Relaxed structures: VNbWRu3

In VNbWRu3, every W atom was replaced by Ti or Mo. Each began in the structure of VNbWRu3, and the atoms and the lattice relaxed within its symmetry.

VNbTiRu3 (P4mm), relaxed in PBEsol (VASP):
{"group": "P4mm", "cell": {"a": 2.98, "c": 9.617}, "sites": [["Nb", "1a", 0, 0, 0.3341], ["Ru", "1b", 0.5, 0.5, 0.1388], ["Ru", "1b", 0.5, 0.5, 0.5207], ["Ru", "1b", 0.5, 0.5, 0.8379], ["Ti", "1a", 0, 0, 0.6734], ["V", "1a", 0, 0, 0.9951]]}

VNbMoRu3 (P4mm), relaxed in PBEsol (VASP):
{"group": "P4mm", "cell": {"a": 2.883, "c": 10.367}, "sites": [["Mo", "1a", 0, 0, 0.6752], ["Nb", "1a", 0, 0, 0.3248], ["Ru", "1b", 0.5, 0.5, 0.1375], ["Ru", "1b", 0.5, 0.5, 0.5109], ["Ru", "1b", 0.5, 0.5, 0.8536], ["V", "1a", 0, 0, 0.998]]}
